HfZrFe2Cu (Cc)

HfZrFe2Cu was built from Zr2Co2Cu (C2/c) by replacing Co by Fe, then replacing 50% of the Zr by Hf in an ordered pattern.

r2SCAN: meta-GGA DFT (our DFT code), gave the structure
HSE06: hybrid DFT (our DFT code), at the r2SCAN geometry
PBEsol: plane-wave DFT (our DFT code), relaxed for itself
PET-OMat-S: machine-learned potential, relaxed for itself

Computing times, on virtual CPUs of a shared AMD EPYC server
Method | k-points | One run
r2SCAN (our DFT code) | 8×8×5 | 4.1 min on 1 CPU
r2SCAN (VASP) | 8×8×5 | not given
PBEsol (our DFT code) | 8×8×5 | 2.3 min on 1 CPU
OFR2 (VASP) | 8×8×5 | not given
r2SCAN+rVV10 (our DFT code) | 8×8×5 | 83 s on 2 CPUs
HSE06 (our DFT code) | 8×8×5 | 1.8 min on 12 CPUs
PET-OMat-S | n/a | under 1 s on 1 CPU
One run is the wall time to compute the 10-atom cell from scratch, at fixed geometry with those k-points, plus any analysis of its bands, orbitals and charges, which differs between methods.

The properties listed below are for a state with no moment on Fe. HSE06 tends to make a metal's bands too wide and its moments too large, so a GGA is often nearer to measurement. The density of states is a broadened average over interpolated bands, and can be 20% or more from the value at the Fermi level itself.

The crystal is monoclinic (Cc). Its primitive cell in POSCAR format:
HfZrFe2Cu
1.0
4.4074 -2.458 -0.0018
4.4074 2.458 -0.0018
-2.0709 0 7.024
Fe Cu Hf Zr
4 2 2 2
Direct
0.7999 0.4891 0.0003
0.2073 0.5003 0.9979
0.5003 0.2073 0.4979
0.4891 0.7999 0.5003
0.3291 0.6724 0.7511
0.6724 0.3291 0.2511
0.9874 0.305 0.6462
0.305 0.9874 0.1462
0.0117 0.6978 0.3545
0.6978 0.0117 0.8545

Property | r2SCAN | HSE06 | PBEsol | PET-OMat-S
Formation energy (eV/atom) | 0.124 | n/a | −0.138 | −0.126
Volume per atom (Å³) | 15.22 | n/a | 14.88 | 15.49
Bulk modulus (GPa) | n/a | n/a | n/a | 142
Density of states within 0.4 eV of E_F (states/eV per atom) | 0.98 | 0.51 | 1.09 | n/a

It has no band gap in r2SCAN. It has none in HSE06 either.

At 0 K, PET-OMat-S finds no imaginary vibration in a supercell of 80 atoms. In r2SCAN it is unstable against its elements.